Crystal record: Rb2Cd2PAs (P3m1)

This crystal was built from Rb2Sn2PAs (P3m1) by replacing Sn by Ge, then replacing Ge by Cd.

Method
The geometry is from PBEsol (VASP, 500 eV cutoff) under symmetry constraints. Single-point runs followed with the hybrid HSE06 (VASP) and the hybrid HSE12s (VASP). Values from the machine-learned potential PET-MAD-S 1.6 follow a separate relaxation.

Computing times, on virtual CPUs of a shared Intel Xeon server
Method | k-points | One run
PBEsol (VASP) | 11×11×3 | 2.5 min on 1 CPU
HSE06 (VASP) | 6×6×2 | 6.3 min on 16 CPUs
HSE12s (VASP) | 6×6×2 | 7.2 min on 16 CPUs
PET-MAD-S 1.6 | n/a | under 1 s on 1 CPU
One run is the wall time to compute the 6-atom cell from scratch, at fixed geometry with those k-points, plus any analysis of its bands, orbitals and charges, which differs between methods.

The cell's proportions changed by 27% as it relaxed. The formation energy's elemental references include orthorhombic P. HSE12s is a refit of the screened hybrid HSE06, with more exact exchange of half the range.

Structure
The crystal is trigonal (P3m1). Its primitive cell in fractional coordinates:
a, b, c = 4.459, 4.459, 11.639 Å; α, β, γ = 90°, 90°, 120°
P 0.3333 0.6667 0.2089
As 0 0 0.7075
Rb 0 0 0.0072
Rb 0.3333 0.6667 0.5013
Cd 0.6667 0.3333 0.2297
Cd 0.6667 0.3333 0.7344

Properties
Band gap (eV): PBEsol gives 0.00, HSE06 gives 0.33, HSE12s gives 0.33
Formation energy (eV/atom): PBEsol gives −0.273, PET-MAD-S 1.6 gives −0.409
Volume per atom (Å³): PBEsol gives 33.40, PET-MAD-S 1.6 gives 33.93
Bulk modulus (GPa): PET-MAD-S 1.6 gives 27
Highest TO phonon at Γ (cm⁻¹): PBEsol gives 238, PET-MAD-S 1.6 gives 229

It has no band gap in PBEsol.

Stability
At 0 K, PBEsol finds a vibration that is very soft or unstable.